Crystal record: CuNiSn8 (C222)

This crystal was derived from CuSn4 (Aea2; itself made from AuSn4 by substitution) by replacing 50% of the Cu by Ni in an ordered pattern.

PBEsol: plane-wave DFT, gave the structure
PET-OMat-S: machine-learned potential, relaxed for itself
r2SCAN: meta-GGA DFT, relaxed for itself

Computing times, on virtual CPUs of a shared Intel Xeon (Granite Rapids) server
Method | k-points | One run
PBEsol | 5×6×6 | 5.2 min on 1 CPU
r2SCAN | 5×6×6 | 4 min on 1 CPU
PET-OMat-S | n/a | under 1 s on 1 CPU
One run is the wall time to compute the 10-atom cell from scratch, at fixed geometry with those k-points, plus any analysis of its bands, orbitals and charges, which differs between methods.

The density of states is a broadened average over interpolated bands, and can be 20% or more from the value at the Fermi level itself. PBEsol: This metal's shear constants change too much with the k-mesh or smearing to give. The properties listed below are for a state with no moment on Ni.

Method | Formation energy (eV/atom) | Volume per atom (Å³) | Bulk modulus (GPa) | Density of states within 0.4 eV of E_F (states/eV per atom)
PBEsol | −0.095 | 22.74 | 65 | 0.41
PET-OMat-S | −0.052 | 24.14 | 43 | n/a
r2SCAN | 0.062 | 23.34 | n/a | 0.40

It has no band gap in PBEsol, and the states at the Fermi level are mainly Sn p.

At 0 K, PBEsol finds no imaginary vibration at the zone centre.

The crystal is orthorhombic (C222). Its primitive cell in POSCAR format:
CuNiSn8
1.0
0 6.2942 0
-3.1428 0 5.7484
3.1428 0 5.7484
Ni Cu Sn
1 1 8
Direct
0 0.992 0.992
0.5 0.492 0.492
0.1722 0.4382 0.794
0.8278 0.794 0.4382
0.319 0.9496 0.2861
0.681 0.2861 0.9496
0.319 0.0344 0.6978
0.681 0.6978 0.0344
0.1722 0.5457 0.19
0.8278 0.19 0.5457